Relaxed structures: AuGeAs2

In AuGeAs2, one Au atom in 8 was replaced by Cu, Ga or Ag. All runs used one cell of 32 atoms, in which the atoms and the lattice relaxed.

AuGeAs2 (I-42d), relaxed in HSE06:
{"group": "I-42d", "cell": {"a": 5.859, "c": 11.052}, "sites": [["As", "8d", 0.2428, 0.75, 0.625], ["Au", "4a", 0, 0, 0], ["Ge", "4b", 0, 0, 0.5]]}

Cu substituting for Au in AuGeAs2 (I-42d), 1 in 8, relaxed in r2SCAN:
{"group": "I-4", "cell": {"a": 8.212, "c": 22.207}, "sites": [["As", "8g", 0.0017, 0.2541, 0.9374], ["As", "8g", 0.0023, 0.7534, 0.6873], ["As", "8g", 0.003, 0.7524, 0.1866], ["As", "8g", 0.0062, 0.2415, 0.441], ["Au", "2a", 0, 0, 0], ["Au", "2c", 0, 0.5, 0.25], ["Au", "2d", 0, 0.5, 0.75], ["Au", "8g", 0.2446, 0.7502, 0.3765], ["Cu", "2b", 0, 0, 0.5], ["Ge", "4e", 0, 0, 0.2494], ["Ge", "4f", 0, 0.5, 0.0012], ["Ge", "8g", 0.2485, 0.2491, 0.3759]]}

Cu substituting for Au in AuGeAs2 (I-42d), 1 in 8, relaxed in PBEsol:
{"group": "I-4", "cell": {"a": 8.158, "c": 22.306}, "sites": [["As", "8g", 0.0001, 0.7474, 0.9374], ["As", "8g", 0.0007, 0.7518, 0.6871], ["As", "8g", 0.0015, 0.7511, 0.1866], ["As", "8g", 0.0049, 0.2397, 0.4412], ["Au", "2a", 0, 0, 0], ["Au", "2c", 0, 0.5, 0.25], ["Au", "2d", 0, 0.5, 0.75], ["Au", "8g", 0.2439, 0.7499, 0.3766], ["Cu", "2b", 0, 0, 0.5], ["Ge", "4e", 0, 0, 0.2495], ["Ge", "4f", 0, 0.5, 0.0013], ["Ge", "8g", 0.2486, 0.2491, 0.3759]]}

Cu substituting for Au in AuGeAs2 (I-42d), 1 in 8, relaxed in HSE06:
{"group": "I-4", "cell": {"a": 8.243, "c": 22.054}, "sites": [["As", "8g", 0.0022, 0.2546, 0.9376], ["As", "8g", 0.0028, 0.7531, 0.6868], ["As", "8g", 0.0034, 0.7541, 0.1871], ["As", "8g", 0.0071, 0.2432, 0.4405], ["Au", "2a", 0, 0, 0], ["Au", "2c", 0, 0.5, 0.25], ["Au", "2d", 0, 0.5, 0.75], ["Au", "8g", 0.2452, 0.7492, 0.3765], ["Cu", "2b", 0, 0, 0.5], ["Ge", "4e", 0, 0, 0.2502], ["Ge", "4f", 0, 0.5, 0.0017], ["Ge", "8g", 0.2491, 0.2501, 0.3757]]}

Ga substituting for Au in AuGeAs2 (I-42d), 1 in 8, relaxed in r2SCAN:
{"group": "I-4", "cell": {"a": 8.227, "c": 22.381}, "sites": [["As", "8g", 0.0005, 0.7535, 0.1873], ["As", "8g", 0.0011, 0.7534, 0.6883], ["As", "8g", 0.0018, 0.2513, 0.9371], ["As", "8g", 0.0078, 0.2525, 0.4372], ["Au", "2a", 0, 0, 0], ["Au", "2c", 0, 0.5, 0.25], ["Au", "2d", 0, 0.5, 0.75], ["Au", "8g", 0.2475, 0.2482, 0.6237], ["Ga", "2b", 0, 0, 0.5], ["Ge", "4e", 0, 0, 0.2493], ["Ge", "4f", 0, 0.5, 0.5027], ["Ge", "8g", 0.246, 0.2505, 0.8736]]}

Ga substituting for Au in AuGeAs2 (I-42d), 1 in 8, relaxed in PBEsol:
{"group": "I-4", "cell": {"a": 8.187, "c": 22.425}, "sites": [["As", "8g", 0.0002, 0.2496, 0.937], ["As", "8g", 0.0004, 0.2481, 0.6882], ["As", "8g", 0.0018, 0.2482, 0.1872], ["As", "8g", 0.0072, 0.2522, 0.4372], ["Au", "2a", 0, 0, 0], ["Au", "2c", 0, 0.5, 0.25], ["Au", "2d", 0, 0.5, 0.75], ["Au", "8g", 0.2472, 0.2472, 0.6236], ["Ga", "2b", 0, 0, 0.5], ["Ge", "4e", 0, 0, 0.2492], ["Ge", "4f", 0, 0.5, 0.5028], ["Ge", "8g", 0.2456, 0.2502, 0.8734]]}

Ga substituting for Au in AuGeAs2 (I-42d), 1 in 8, relaxed in HSE06:
{"group": "I-4", "cell": {"a": 8.239, "c": 22.309}, "sites": [["As", "8g", 0.0009, 0.7547, 0.1875], ["As", "8g", 0.0014, 0.7536, 0.6882], ["As", "8g", 0.0022, 0.252, 0.9373], ["As", "8g", 0.0084, 0.2529, 0.437], ["Au", "2a", 0, 0, 0], ["Au", "2c", 0, 0.5, 0.25], ["Au", "2d", 0, 0.5, 0.75], ["Au", "8g", 0.2481, 0.2483, 0.6237], ["Ga", "2b", 0, 0, 0.5], ["Ge", "4e", 0, 0, 0.2496], ["Ge", "4f", 0, 0.5, 0.5025], ["Ge", "8g", 0.2456, 0.2503, 0.8735]]}

Ag substituting for Au in AuGeAs2 (I-42d), 1 in 8, relaxed in r2SCAN:
{"group": "I-4", "cell": {"a": 8.277, "c": 22.182}, "sites": [["Ag", "2b", 0, 0, 0.5], ["As", "8g", 0.0018, 0.7545, 0.1883], ["As", "8g", 0.0034, 0.2534, 0.9378], ["As", "8g", 0.0035, 0.752, 0.6869], ["As", "8g", 0.0048, 0.2554, 0.4364], ["Au", "2a", 0, 0, 0], ["Au", "2c", 0, 0.5, 0.25], ["Au", "2d", 0, 0.5, 0.75], ["Au", "8g", 0.2495, 0.7505, 0.8754], ["Ge", "4e", 0, 0, 0.2512], ["Ge", "4f", 0, 0.5, 0.0012], ["Ge", "8g", 0.2477, 0.7503, 0.1252]]}

Ag substituting for Au in AuGeAs2 (I-42d), 1 in 8, relaxed in PBEsol:
{"group": "I-4", "cell": {"a": 8.22, "c": 22.287}, "sites": [["Ag", "2b", 0, 0, 0.5], ["As", "8g", 0.0004, 0.7528, 0.1882], ["As", "8g", 0.0017, 0.2519, 0.9378], ["As", "8g", 0.0018, 0.7505, 0.6869], ["As", "8g", 0.0032, 0.2531, 0.4367], ["Au", "2a", 0, 0, 0], ["Au", "2c", 0, 0.5, 0.25], ["Au", "2d", 0, 0.5, 0.75], ["Au", "8g", 0.2494, 0.2499, 0.1246], ["Ge", "4e", 0, 0, 0.2511], ["Ge", "4f", 0, 0.5, 0.0011], ["Ge", "8g", 0.2479, 0.7503, 0.1251]]}

Ag substituting for Au in AuGeAs2 (I-42d), 1 in 8, relaxed in HSE06:
{"group": "I-4", "cell": {"a": 8.299, "c": 22.066}, "sites": [["Ag", "2b", 0, 0, 0.5], ["As", "8g", 0.0024, 0.7552, 0.1884], ["As", "8g", 0.004, 0.7523, 0.6868], ["As", "8g", 0.004, 0.2541, 0.9378], ["As", "8g", 0.0053, 0.256, 0.4362], ["Au", "2a", 0, 0, 0], ["Au", "2c", 0, 0.5, 0.25], ["Au", "2d", 0, 0.5, 0.75], ["Au", "8g", 0.2492, 0.2492, 0.1245], ["Ge", "4e", 0, 0, 0.2515], ["Ge", "4f", 0, 0.5, 0.0014], ["Ge", "8g", 0.2475, 0.7504, 0.1252]]}
